Hexagonal CaGa5 from first principles

This crystal was derived from MgGa5 (P-6m2) by replacing Mg by Ca.

The geometry is from PBEsol (Quantum ESPRESSO, 50 Ry cutoff) under symmetry constraints. Values from LDA (GPAW) follow a separate relaxation.

Computing times, on virtual CPUs of a shared AMD EPYC server
Method | k-points | One run
PBEsol (Quantum ESPRESSO) | 14×14×3 | 1.7 min on 8 CPUs
LDA (GPAW) | 14×14×3 | not given
One run is the wall time to compute the 6-atom cell from scratch, at fixed geometry with those k-points, plus any analysis of its bands, orbitals and charges, which differs between methods.

A machine-learned potential finds that this structure, once disturbed, distorts and gains at least 194 meV per atom. The density of states is a broadened average over interpolated bands, and can be 20% or more from the value at the Fermi level itself.

The crystal is hexagonal (P-6m2). Its primitive cell in POSCAR format:
CaGa5
1.0
3.3308 0 0
-1.6654 2.8846 0
0 0 12.7251
Ca Ga
1 5
Direct
0 0 0
0.6667 0.3333 0.8121
0 0 0.6594
0.6667 0.3333 0.5
0 0 0.3406
0.6667 0.3333 0.1879

Property | PBEsol | LDA
Formation energy (eV/atom) | −0.021 | n/a
Volume per atom (Å³) | 20.38 | 19.76
Density of states at E_F (states/eV per atom) | 0.56 | 0.55

It has no band gap in PBEsol. The machine-learned potential PET-MAD-S 1.6 has no result, as it relaxes the crystal to another structure.